Relaxed structures: YNi2GeP

In YNi2GeP, one Ge atom in 5 was replaced by Si or As. All runs used one cell of 25 atoms, in which the atoms and the lattice relaxed.

YNi2GeP (I4mm), relaxed in r2SCAN+rVV10:
{"group": "I4mm", "cell": {"a": 3.924, "c": 9.579}, "sites": [["Ge", "2a", 0, 0, 0.6262], ["Ni", "4b", 0, 0.5, 0.259], ["P", "2a", 0, 0, 0.3725], ["Y", "2a", 0, 0, 0]]}

YNi2GeP (I4mm), relaxed in HSE06:
{"group": "I4mm", "cell": {"a": 3.949, "c": 9.5}, "sites": [["Ge", "2a", 0, 0, 0.6269], ["Ni", "4b", 0, 0.5, 0.2592], ["P", "2a", 0, 0, 0.3716], ["Y", "2a", 0, 0, 0.9998]]}

Si substituting for Ge in YNi2GeP (I4mm), 1 in 5, relaxed in r2SCAN:
{"group": "I4", "cell": {"a": 8.788, "c": 9.565}, "sites": [["Ge", "8c", 0.1011, 0.7003, 0.0728], ["Ni", "4b", 0, 0.5, 0.4408], ["Ni", "8c", 0.0969, 0.1941, 0.4453], ["Ni", "8c", 0.0985, 0.1991, 0.9392], ["P", "2a", 0, 0, 0.8199], ["P", "8c", 0.1, 0.7005, 0.3283], ["Si", "2a", 0, 0, 0.5739], ["Y", "2a", 0, 0, 0.2003], ["Y", "8c", 0.1001, 0.6999, 0.6994]]}

Si substituting for Ge in YNi2GeP (I4mm), 1 in 5, relaxed in PBEsol:
{"group": "I4", "cell": {"a": 8.719, "c": 9.53}, "sites": [["Ge", "8c", 0.101, 0.7003, 0.0739], ["Ni", "4b", 0, 0.5, 0.4405], ["Ni", "8c", 0.0973, 0.1948, 0.4447], ["Ni", "8c", 0.0987, 0.1991, 0.939], ["P", "2a", 0, 0, 0.8196], ["P", "8c", 0.1, 0.7005, 0.3278], ["Si", "2a", 0, 0, 0.5745], ["Y", "2a", 0, 0, 0.2005], ["Y", "8c", 0.1001, 0.7001, 0.6997]]}

Si substituting for Ge in YNi2GeP (I4mm), 1 in 5, relaxed in r2SCAN+rVV10:
{"group": "I4", "cell": {"a": 8.758, "c": 9.542}, "sites": [["Ge", "8c", 0.1011, 0.7003, 0.0731], ["Ni", "4b", 0, 0.5, 0.4409], ["Ni", "8c", 0.0971, 0.1943, 0.4452], ["Ni", "8c", 0.0986, 0.1992, 0.9394], ["P", "2a", 0, 0, 0.8197], ["P", "8c", 0.1, 0.7005, 0.3279], ["Si", "2a", 0, 0, 0.5741], ["Y", "2a", 0, 0, 0.2002], ["Y", "8c", 0.1001, 0.6999, 0.6994]]}

Si substituting for Ge in YNi2GeP (I4mm), 1 in 5, relaxed in HSE06:
{"group": "I4", "cell": {"a": 8.813, "c": 9.462}, "sites": [["Ge", "8c", 0.1013, 0.7001, 0.0725], ["Ni", "4b", 0, 0.5, 0.4408], ["Ni", "8c", 0.0968, 0.1941, 0.4449], ["Ni", "8c", 0.0985, 0.1992, 0.9392], ["P", "2a", 0, 0, 0.8206], ["P", "8c", 0.1, 0.7004, 0.329], ["Si", "2a", 0, 0, 0.5731], ["Y", "2a", 0, 0, 0.2001], ["Y", "8c", 0.1001, 0.6999, 0.6997]]}

As substituting for Ge in YNi2GeP (I4mm), 1 in 5, relaxed in r2SCAN:
{"group": "I4", "cell": {"a": 8.793, "c": 9.625}, "sites": [["As", "2a", 0, 0, 0.5747], ["Ge", "8c", 0.0989, 0.6997, 0.0737], ["Ni", "4b", 0, 0.5, 0.4401], ["Ni", "8c", 0.1005, 0.1998, 0.4404], ["Ni", "8c", 0.1015, 0.2013, 0.9413], ["P", "2a", 0, 0, 0.8355], ["P", "8c", 0.0993, 0.6999, 0.3262], ["Y", "2a", 0, 0, 0.1994], ["Y", "8c", 0.0999, 0.7014, 0.7001]]}

As substituting for Ge in YNi2GeP (I4mm), 1 in 5, relaxed in PBEsol:
{"group": "I4", "cell": {"a": 8.727, "c": 9.578}, "sites": [["As", "2a", 0, 0, 0.5765], ["Ge", "8c", 0.0991, 0.6998, 0.0743], ["Ni", "4b", 0, 0.5, 0.4396], ["Ni", "8c", 0.1001, 0.1991, 0.4406], ["Ni", "8c", 0.1014, 0.2015, 0.9407], ["P", "2a", 0, 0, 0.8343], ["P", "8c", 0.0992, 0.7001, 0.3258], ["Y", "2a", 0, 0, 0.1995], ["Y", "8c", 0.0999, 0.7013, 0.7002]]}

As substituting for Ge in YNi2GeP (I4mm), 1 in 5, relaxed in r2SCAN+rVV10:
{"group": "I4", "cell": {"a": 8.764, "c": 9.597}, "sites": [["As", "2a", 0, 0, 0.5751], ["Ge", "8c", 0.099, 0.6997, 0.0739], ["Ni", "4b", 0, 0.5, 0.4401], ["Ni", "8c", 0.1004, 0.1997, 0.4406], ["Ni", "8c", 0.1014, 0.2013, 0.9412], ["P", "2a", 0, 0, 0.8348], ["P", "8c", 0.0993, 0.6999, 0.3259], ["Y", "2a", 0, 0, 0.1993], ["Y", "8c", 0.0999, 0.7014, 0.7001]]}

As substituting for Ge in YNi2GeP (I4mm), 1 in 5, relaxed in HSE06:
{"group": "I4", "cell": {"a": 8.808, "c": 9.529}, "sites": [["As", "2a", 0, 0, 0.5761], ["Ge", "8c", 0.0986, 0.7001, 0.0733], ["Ni", "4b", 0, 0.5, 0.4398], ["Ni", "8c", 0.1003, 0.1993, 0.4414], ["Ni", "8c", 0.1015, 0.2009, 0.9404], ["P", "2a", 0, 0, 0.834], ["P", "8c", 0.0994, 0.6999, 0.3263], ["Y", "2a", 0, 0, 0.2003], ["Y", "8c", 0.1, 0.7013, 0.7001]]}
